Relaxed structures: MnGaGe

In MnGaGe, one Ga atom in 8 was replaced by Li, In or Hg. All runs used one cell of 24 atoms, in which the atoms and the lattice relaxed.

Li substituting for Ga in MnGaGe (P4/nmm), 1 in 8, spin-polarized, relaxed in r2SCAN:
{"group": "I4mm", "cell": {"a": 8.124, "c": 11.79}, "sites": [["Ga", "2a", 0, 0, 0.6543], ["Ga", "4b", 0, 0.5, 0.148], ["Ga", "8c", 0.2452, 0.2452, 0.3487], ["Ge", "2a", 0, 0, 0.3669], ["Ge", "2a", 0, 0, 0.8661], ["Ge", "4b", 0, 0.5, 0.3589], ["Ge", "8c", 0.2434, 0.2434, 0.1373], ["Li", "2a", 0, 0, 0.1554], ["Mn", "8d", 0, 0.2482, 0.5038], ["Mn", "8d", 0, 0.254, 0.9961]]}

Li substituting for Ga in MnGaGe (P4/nmm), 1 in 8, spin-polarized, relaxed in PBEsol:
{"group": "I4mm", "cell": {"a": 7.69, "c": 11.672}, "sites": [["Ga", "2a", 0, 0, 0.651], ["Ga", "4b", 0, 0.5, 0.1475], ["Ga", "8c", 0.2465, 0.2465, 0.3506], ["Ge", "2a", 0, 0, 0.364], ["Ge", "2a", 0, 0, 0.8641], ["Ge", "4b", 0, 0.5, 0.3604], ["Ge", "8c", 0.2419, 0.2419, 0.1373], ["Li", "2a", 0, 0, 0.1526], ["Mn", "8d", 0, 0.25, 0.5031], ["Mn", "8d", 0, 0.2527, 0.9972]]}

Li substituting for Ga in MnGaGe (P4/nmm), 1 in 8, spin-polarized, relaxed in HISS:
{"group": "I4mm", "cell": {"a": 8.412, "c": 12.108}, "sites": [["Ga", "2a", 0, 0, 0.6616], ["Ga", "4b", 0, 0.5, 0.1545], ["Ga", "8c", 0.2443, 0.2443, 0.3427], ["Ge", "2a", 0, 0, 0.3626], ["Ge", "2a", 0, 0, 0.8659], ["Ge", "4b", 0, 0.5, 0.3586], ["Ge", "8c", 0.2446, 0.2446, 0.1383], ["Li", "2a", 0, 0, 0.1583], ["Mn", "8d", 0, 0.2471, 0.5036], ["Mn", "8d", 0, 0.2534, 0.9968]]}

Li substituting for Ga in MnGaGe (P4/nmm), 1 in 8, spin-polarized, relaxed in HSE06:
{"group": "I4mm", "cell": {"a": 8.308, "c": 11.943}, "sites": [["Ga", "2a", 0, 0, 0.6571], ["Ga", "4b", 0, 0.5, 0.151], ["Ga", "8c", 0.2459, 0.2459, 0.3464], ["Ge", "2a", 0, 0, 0.3644], ["Ge", "2a", 0, 0, 0.8662], ["Ge", "4b", 0, 0.5, 0.3597], ["Ge", "8c", 0.2441, 0.2441, 0.1374], ["Li", "2a", 0, 0, 0.1561], ["Mn", "8d", 0, 0.2477, 0.5029], ["Mn", "8d", 0, 0.2531, 0.9971]]}

In substituting for Ga in MnGaGe (P4/nmm), 1 in 8, spin-polarized, relaxed in r2SCAN:
{"group": "I4mm", "cell": {"a": 8.151, "c": 11.875}, "sites": [["Ga", "2a", 0, 0, 0.6498], ["Ga", "4b", 0, 0.5, 0.1479], ["Ga", "8c", 0.2497, 0.2497, 0.8505], ["Ge", "2a", 0, 0, 0.3731], ["Ge", "2a", 0, 0, 0.861], ["Ge", "4b", 0, 0.5, 0.3578], ["Ge", "8c", 0.2474, 0.2474, 0.6389], ["In", "2a", 0, 0, 0.1561], ["Mn", "8d", 0, 0.2526, 0.5008], ["Mn", "8d", 0, 0.2541, 0.9969]]}

In substituting for Ga in MnGaGe (P4/nmm), 1 in 8, spin-polarized, relaxed in PBEsol:
{"group": "I4mm", "cell": {"a": 7.807, "c": 11.583}, "sites": [["Ga", "2a", 0, 0, 0.6444], ["Ga", "4b", 0, 0.5, 0.1466], ["Ga", "8c", 0.25, 0.25, 0.8527], ["Ge", "2a", 0, 0, 0.3781], ["Ge", "2a", 0, 0, 0.8621], ["Ge", "4b", 0, 0.5, 0.3596], ["Ge", "8c", 0.2466, 0.2466, 0.636], ["In", "2a", 0, 0, 0.1571], ["Mn", "8d", 0, 0.2541, 0.9975], ["Mn", "8d", 0, 0.2566, 0.5003]]}

In substituting for Ga in MnGaGe (P4/nmm), 1 in 8, spin-polarized, relaxed in HISS (doubtful):
{"group": "I4mm", "cell": {"a": 8.488, "c": 12.15}, "sites": [["Ga", "2a", 0, 0, 0.656], ["Ga", "4b", 0, 0.5, 0.1538], ["Ga", "8c", 0.2494, 0.2494, 0.8448], ["Ge", "2a", 0, 0, 0.3715], ["Ge", "2a", 0, 0, 0.8607], ["Ge", "4b", 0, 0.5, 0.3575], ["Ge", "8c", 0.2483, 0.2483, 0.6398], ["In", "2a", 0, 0, 0.1597], ["Mn", "8d", 0, 0.2524, 0.5007], ["Mn", "8d", 0, 0.2536, 0.9971]]}

In substituting for Ga in MnGaGe (P4/nmm), 1 in 8, spin-polarized, relaxed in HSE06:
{"group": "I4mm", "cell": {"a": 8.411, "c": 12.006}, "sites": [["Ga", "2a", 0, 0, 0.653], ["Ga", "4b", 0, 0.5, 0.1509], ["Ga", "8c", 0.2492, 0.2492, 0.8475], ["Ge", "2a", 0, 0, 0.3742], ["Ge", "2a", 0, 0, 0.8625], ["Ge", "4b", 0, 0.5, 0.359], ["Ge", "8c", 0.248, 0.248, 0.6378], ["In", "2a", 0, 0, 0.1585], ["Mn", "8d", 0, 0.2533, 0.5004], ["Mn", "8d", 0, 0.2538, 0.9974]]}

Hg substituting for Ga in MnGaGe (P4/nmm), 1 in 8, spin-polarized, relaxed in r2SCAN:
{"group": "I4mm", "cell": {"a": 8.199, "c": 11.84}, "sites": [["Ga", "2a", 0, 0, 0.6497], ["Ga", "4b", 0, 0.5, 0.148], ["Ga", "8c", 0.2493, 0.2493, 0.8502], ["Ge", "2a", 0, 0, 0.3728], ["Ge", "2a", 0, 0, 0.8616], ["Ge", "4b", 0, 0.5, 0.3583], ["Ge", "8c", 0.2472, 0.2472, 0.6386], ["Hg", "2a", 0, 0, 0.1572], ["Mn", "8d", 0, 0.2523, 0.5001], ["Mn", "8d", 0, 0.254, 0.9977]]}

Hg substituting for Ga in MnGaGe (P4/nmm), 1 in 8, spin-polarized, relaxed in PBEsol:
{"group": "I4mm", "cell": {"a": 7.777, "c": 11.675}, "sites": [["Ga", "2a", 0, 0, 0.6465], ["Ga", "4b", 0, 0.5, 0.1464], ["Ga", "8c", 0.2497, 0.2497, 0.8517], ["Ge", "2a", 0, 0, 0.3756], ["Ge", "2a", 0, 0, 0.8615], ["Ge", "4b", 0, 0.5, 0.3591], ["Ge", "8c", 0.2485, 0.2485, 0.6369], ["Hg", "2a", 0, 0, 0.1608], ["Mn", "8d", 0, 0.2532, 0.9968], ["Mn", "8d", 0, 0.2545, 0.5006]]}

Hg substituting for Ga in MnGaGe (P4/nmm), 1 in 8, spin-polarized, relaxed in HISS:
{"group": "I4mm", "cell": {"a": 8.491, "c": 12.103}, "sites": [["Ga", "2a", 0, 0, 0.6549], ["Ga", "4b", 0, 0.5, 0.1544], ["Ga", "8c", 0.2491, 0.2491, 0.8443], ["Ge", "2a", 0, 0, 0.3691], ["Ge", "2a", 0, 0, 0.8599], ["Ge", "4b", 0, 0.5, 0.3587], ["Ge", "8c", 0.2465, 0.2465, 0.6396], ["Hg", "2a", 0, 0, 0.1587], ["Mn", "8d", 0, 0.2514, 0.5001], ["Mn", "8d", 0, 0.2521, 0.9987]]}

Hg substituting for Ga in MnGaGe (P4/nmm), 1 in 8, spin-polarized, relaxed in HSE06:
{"group": "I4mm", "cell": {"a": 8.388, "c": 11.998}, "sites": [["Ga", "2a", 0, 0, 0.6524], ["Ga", "4b", 0, 0.5, 0.1512], ["Ga", "8c", 0.2488, 0.2488, 0.8474], ["Ge", "2a", 0, 0, 0.3718], ["Ge", "2a", 0, 0, 0.8619], ["Ge", "4b", 0, 0.5, 0.3596], ["Ge", "8c", 0.2473, 0.2473, 0.6381], ["Hg", "2a", 0, 0, 0.1586], ["Mn", "8d", 0, 0.2523, 0.4996], ["Mn", "8d", 0, 0.253, 0.9984]]}
